Relaxed structures: SbSeI

In SbSeI, one Se atom in 12 was replaced by S or As. All runs used one cell of 36 atoms, in which the atoms and the lattice relaxed.

S substituting for Se in SbSeI (P21/c), 1 in 12, relaxed in rev-vdW-DF2 (VASP):
36
Lattice="-8.7201 -4.1485 -0.0079 -0.0097 0.0001 -10.4869 8.7061 -8.2677 0.0081" pbc="T T T"
Se -1.487 -9.318 -9.958
Se -1.481 -5.166 -9.958
S -1.353 -1.033 -10.047
Sb 1.019 -1.037 -9.162
Sb 1.043 -9.312 -9.129
Sb 1.048 -5.179 -9.13
I -4.529 -7.243 -8.68
I 4.217 -7.245 -8.689
I -4.493 -3.101 -8.696
I -0.185 -11.392 -7.068
I -0.169 -3.091 -7.068
I -0.154 -7.241 -7.039
Sb 5.404 -9.311 -6.607
Sb -3.31 -5.178 -6.602
Sb 5.4 -5.173 -6.594
Se 2.876 -9.308 -5.757
Se -5.837 -5.168 -5.761
Se 2.873 -5.173 -5.749
Se -2.91 -7.249 -4.735
Se 5.807 -7.24 -4.729
Se -2.899 -3.109 -4.737
Sb -5.434 -7.243 -3.893
Sb 3.287 -7.24 -3.885
Sb -5.421 -3.102 -3.894
I 0.096 -9.336 -3.413
I 0.101 -5.154 -3.411
I 0.134 -1.036 -3.433
I 4.516 -9.307 -1.795
I -4.223 -5.184 -1.812
I 4.488 -5.168 -1.804
Sb -1.072 -11.41 -1.324
Sb -1.087 -7.24 -1.334
Sb -1.065 -3.067 -1.323
Se 1.461 -11.373 -0.517
Se 1.448 -7.247 -0.513
Se 1.467 -3.114 -0.517

As substituting for Se in SbSeI (P21/c), 1 in 12, relaxed in rev-vdW-DF2 (VASP):
36
Lattice="-8.7625 -4.1364 0.0345 0.0428 -0.0017 -10.4684 8.7593 -8.2661 -0.0366" pbc="T T T"
Se -1.426 -9.297 -9.989
Se -1.424 -5.175 -9.987
As -1.516 -1.037 -9.886
Sb 1.09 -1.034 -9.181
Sb 1.099 -9.309 -9.142
Sb 1.101 -5.172 -9.139
I 4.269 -7.222 -8.671
I -4.453 -7.245 -8.628
I -4.471 -3.102 -8.626
I -0.16 -11.38 -7.092
I -0.149 -7.237 -7.084
I -0.153 -3.091 -7.085
Sb 5.467 -9.299 -6.583
Sb 5.479 -5.171 -6.574
Sb -3.296 -5.166 -6.54
Se 2.926 -9.301 -5.768
Se 2.936 -5.17 -5.765
Se -5.834 -5.166 -5.721
Se -2.903 -7.239 -4.67
Se 5.869 -7.242 -4.701
Se -2.887 -3.091 -4.67
Sb 3.324 -7.235 -3.899
Sb -5.424 -3.1 -3.853
Sb -5.441 -7.236 -3.846
I 0.191 -9.265 -3.495
I 0.198 -5.208 -3.498
I 0.2 -1.031 -3.448
I 4.51 -9.302 -1.778
I -4.25 -5.171 -1.762
I 4.512 -5.168 -1.795
Sb -1.01 -7.236 -1.453
Sb 7.692 -7.294 -1.296
Sb -1.059 -3.04 -1.26
Se 1.486 -11.357 -0.545
Se 1.487 -7.236 -0.532
Se 1.494 -3.113 -0.54
